Relaxed structures: Li2H6PtO6

In Li2H6PtO6, a fraction x of the Li atoms was replaced by Na. Every composition used one cell of 15 atoms with 2 of these sites, and the atoms and the lattice relaxed.

Li2H6PtO6 (P-3), relaxed in SCAN+rVV10 (VASP):
{"group": "P-3", "cell": {"a": 5.293, "c": 4.395}, "sites": [["H", "6g", 0.1389, 0.7739, 0.5817], ["Li", "2d", "1/3", "2/3", 0.0467], ["O", "6g", 0.0063, 0.6823, 0.7541], ["Pt", "1a", 0, 0, 0]]}

NaLiH6PtO6 (P3), relaxed in rVV10 (our DFT code):
{"group": "P3", "cell": {"a": 5.634, "c": 4.546}, "sites": [["H", "3d", 0.143, 0.7914, 0.5915], ["H", "3d", 0.3472, 0.1492, 0.4126], ["Li", "1c", "2/3", "1/3", 0.9717], ["Na", "1b", "1/3", "2/3", 0.0522], ["O", "3d", 0.0063, 0.6972, 0.7481], ["O", "3d", 0.3233, 0.0316, 0.2406], ["Pt", "1a", 0, 0, 0.9975]]}

NaLiH6PtO6 (P3), relaxed in r2SCAN+D3(BJ) (our DFT code):
{"group": "P3", "cell": {"a": 5.539, "c": 4.518}, "sites": [["H", "3d", 0.1446, 0.7944, 0.5951], ["H", "3d", 0.3458, 0.1512, 0.409], ["Li", "1c", "2/3", "1/3", 0.9693], ["Na", "1b", "1/3", "2/3", 0.0518], ["O", "3d", 0.007, 0.6993, 0.7502], ["O", "3d", 0.3212, 0.0318, 0.2394], ["Pt", "1a", 0, 0, 0.9977]]}

Na2H6PtO6 (P-3), relaxed in SCAN+rVV10 (VASP):
{"group": "P-3", "cell": {"a": 5.723, "c": 4.482}, "sites": [["H", "6g", 0.1494, 0.8148, 0.5875], ["Na", "2d", "1/3", "2/3", 0.0569], ["O", "6g", 0.0213, 0.7179, 0.7491], ["Pt", "1a", 0, 0, 0]]}
